Relaxed structures: YbAl3B4O12

One point defect at a time was put into YbAl3B4O12: B vacancy (site 1 of 2); B vacancy (site 2 of 2); Al vacancy. The perfect cell has 40 atoms. Its lattice was held, and the atoms relaxed.

YbAl3B4O12 (R32), relaxed in r2SCAN (VASP):
{"group": "R32", "cell": {"a": 9.258, "c": 7.171}, "sites": [["Al", "9d", 0, 0.4442, 0], ["B", "3b", 0, 0, 0.5], ["B", "9e", 0, 0.5562, 0.5], ["O", "9e", 0, 0.149, 0.5], ["O", "9e", 0, 0.4079, 0.5], ["O", "18f", 0.0329, 0.8177, 0.1857], ["Yb", "3a", 0, 0, 0]]}

YbAl3B4O12 (R32), relaxed in PBEsol (VASP):
{"group": "R32", "cell": {"a": 9.278, "c": 7.164}, "sites": [["Al", "9d", 0, 0.4448, 0], ["B", "3b", 0, 0, 0.5], ["B", "9e", 0, 0.5557, 0.5], ["O", "9e", 0, 0.149, 0.5], ["O", "9e", 0, 0.4073, 0.5], ["O", "18f", 0.0325, 0.8182, 0.1852], ["Yb", "3a", 0, 0, 0]]}

A neutral B vacancy (site 1 of 2) in YbAl3B4O12 (R32), 40-atom cell, spin-polarized, relaxed in r2SCAN (VASP):
{"group": "R32", "cell": {"a": 9.258, "c": 14.341}, "sites": [["Al", "18f", 0.0015, 0.5551, 0.7519], ["B", "3b", 0, 0, 0.5], ["B", "9d", 0, 0.4441, 0], ["B", "9e", 0, 0.4434, 0.5], ["O", "9d", 0, 0.5934, 0], ["O", "9d", 0, 0.8516, 0], ["O", "9e", 0, 0.5917, 0.5], ["O", "9e", 0, 0.851, 0.5], ["O", "18f", 0.0333, 0.2162, 0.6564], ["O", "18f", 0.0335, 0.2163, 0.1595], ["Yb", "6c", 0, 0, 0.248]]}

A neutral B vacancy (site 1 of 2) in YbAl3B4O12 (R32), 40-atom cell, spin-polarized, relaxed in PBEsol (VASP):
{"group": "R32", "cell": {"a": 9.278, "c": 14.328}, "sites": [["Al", "18f", 0.002, 0.5554, 0.7517], ["B", "3b", 0, 0, 0.5], ["B", "9d", 0, 0.4437, 0], ["B", "9e", 0, 0.4436, 0.5], ["O", "9d", 0, 0.5929, 0], ["O", "9d", 0, 0.8511, 0], ["O", "9e", 0, 0.592, 0.5], ["O", "9e", 0, 0.8509, 0.5], ["O", "18f", 0.0333, 0.2155, 0.1598], ["O", "18f", 0.0337, 0.2161, 0.6568], ["Yb", "6c", 0, 0, 0.2481]]}

A neutral B vacancy (site 2 of 2) in YbAl3B4O12 (R32), 40-atom cell, spin-polarized, relaxed in r2SCAN (VASP):
39
Lattice="0 -5.3454 -4.7803 4.6292 -2.6727 4.7803 -4.6292 -2.6727 4.7803" pbc="T T T"
O -0.694 -6.542 -1.21
B -0.004 -5.345 -1.195
O 1.375 -5.345 -1.195
O -0.694 -4.149 -1.18
Al -0.505 -8.005 0.009
Al -2.058 -3.566 0.016
Yb 4.586 -8.023 0.05
O 0.691 -7.017 1.003
O -1.893 -5.08 1.031
O 2.794 -5.965 1.128
O 1.163 -3.882 1.058
B 2.031 -7.121 1.203
B -2.598 -6.242 1.187
O -0.843 -2.673 1.195
B 0.535 -2.673 1.195
O -1.835 -7.398 1.262
O 1.163 -1.463 1.332
O 2.736 -8.283 1.359
O -3.938 -6.347 1.387
Yb -0.043 -5.34 2.34
Al -2.047 -8.915 2.385
Al 4.124 -5.358 2.381
Al -2.058 -1.78 2.374
O -3.958 -4.42 3.477
O 2.789 -2.408 3.456
O 1.209 -9.482 3.565
O -0.831 -8.018 3.585
O 1.209 -6.554 3.605
O 2.715 -4.75 3.551
B -2.601 -4.469 3.605
B 2.028 -3.549 3.566
O -1.914 -3.268 3.619
O -1.84 -5.61 3.714
O 0.672 -3.598 3.694
Al -2.047 -7.121 4.785
O -0.675 -6.541 5.983
B 0.016 -5.345 5.975
O 1.394 -5.345 5.975
O -0.675 -4.15 5.967

A neutral B vacancy (site 2 of 2) in YbAl3B4O12 (R32), 40-atom cell, spin-polarized, relaxed in PBEsol (VASP):
39
Lattice="0 -5.3569 -4.7759 4.6392 -2.6785 4.7759 -4.6392 -2.6785 4.7759" pbc="T T T"
O -0.691 -6.55 -1.211
B 0.01 -5.357 -1.194
O 1.395 -5.357 -1.194
O -0.691 -4.164 -1.177
Al -2.065 -3.593 0.033
O 0.697 -7.061 0.998
O -1.851 -5.097 1.07
O 1.148 -3.901 1.063
O -1.873 -7.429 1.197
B 2.048 -7.145 1.202
B -2.591 -6.247 1.186
O 2.766 -5.964 1.191
O -0.861 -2.678 1.194
B 0.521 -2.678 1.194
O 2.788 -8.296 1.318
O 1.148 -1.456 1.325
O -3.942 -6.331 1.39
Al -2.036 -8.927 2.366
Yb -0.006 -5.435 2.378
Al 4.126 -5.357 2.394
Al -2.065 -1.764 2.355
O 2.8 -2.428 3.439
O 1.198 -9.306 3.531
O -3.971 -4.402 3.472
O -0.83 -8.035 3.582
O 1.198 -6.765 3.633
O 2.709 -4.781 3.565
B -2.606 -4.464 3.598
B 2.034 -3.571 3.566
O -1.93 -3.254 3.599
O -1.839 -5.607 3.725
O 0.668 -3.633 3.692
Yb -0.006 -10.636 4.786
Al -2.036 -7.144 4.797
Al -0.513 -2.679 4.77
O -0.689 -6.553 5.99
B -0.003 -5.357 5.97
O 1.378 -5.357 5.97
O -0.689 -4.161 5.95

A neutral Al vacancy in YbAl3B4O12 (R32), 40-atom cell, spin-polarized, relaxed in r2SCAN (VASP):
{"group": "C2", "cell": {"a": 10.954, "b": 9.258, "c": 7.171, "beta": 102.6}, "sites": [["Al", "2a", 0, 0.557, 0], ["Al", "4c", 0.2206, 0.2194, 0.4391], ["Al", "4c", 0.2208, 0.7218, 0.9429], ["B", "4c", 0.0275, 0.2788, 0.8084], ["B", "4c", 0.0299, 0.7809, 0.3067], ["B", "4c", 0.2461, 0.4952, 0.2462], ["B", "4c", 0.2481, 0.4405, 0.7509], ["O", "4c", 0.0125, 0.925, 0.2874], ["O", "4c", 0.0164, 0.4285, 0.8077], ["O", "4c", 0.0453, 0.7028, 0.8397], ["O", "4c", 0.0557, 0.2067, 0.322], ["O", "4c", 0.1086, 0.7041, 0.4445], ["O", "4c", 0.113, 0.2025, 0.9401], ["O", "4c", 0.1746, 0.5715, 0.0958], ["O", "4c", 0.1827, 0.3715, 0.5896], ["O", "4c", 0.1854, 0.8746, 0.088], ["O", "4c", 0.1949, 0.0756, 0.6052], ["O", "4c", 0.2436, 0.5889, 0.7498], ["O", "4c", 0.2475, 0.8487, 0.7511], ["Yb", "2a", 0, 0.0114, 0], ["Yb", "2b", 0, 0.5021, 0.5]]}

A neutral Al vacancy in YbAl3B4O12 (R32), 40-atom cell, spin-polarized, relaxed in PBEsol (VASP):
{"group": "C2", "cell": {"a": 10.951, "b": 9.278, "c": 7.177, "beta": 102.43}, "sites": [["Al", "2a", 0, 0.5569, 0], ["Al", "4c", 0.2209, 0.7215, 0.9428], ["Al", "4c", 0.2209, 0.2188, 0.4412], ["B", "4c", 0.028, 0.2786, 0.8082], ["B", "4c", 0.0289, 0.7829, 0.3063], ["B", "4c", 0.2455, 0.4956, 0.2473], ["B", "4c", 0.2478, 0.4403, 0.7506], ["O", "4c", 0.012, 0.9266, 0.2856], ["O", "4c", 0.016, 0.4284, 0.8061], ["O", "4c", 0.0453, 0.7024, 0.8392], ["O", "4c", 0.0553, 0.2064, 0.3227], ["O", "4c", 0.1076, 0.7057, 0.4455], ["O", "4c", 0.1126, 0.2018, 0.9405], ["O", "4c", 0.1743, 0.5703, 0.0938], ["O", "4c", 0.1809, 0.3716, 0.5897], ["O", "4c", 0.1851, 0.8745, 0.0882], ["O", "4c", 0.1969, 0.0744, 0.6034], ["O", "4c", 0.2434, 0.5888, 0.7493], ["O", "4c", 0.2486, 0.8481, 0.7512], ["Yb", "2a", 0, 0.0103, 0], ["Yb", "2b", 0, 0.5041, 0.5]]}
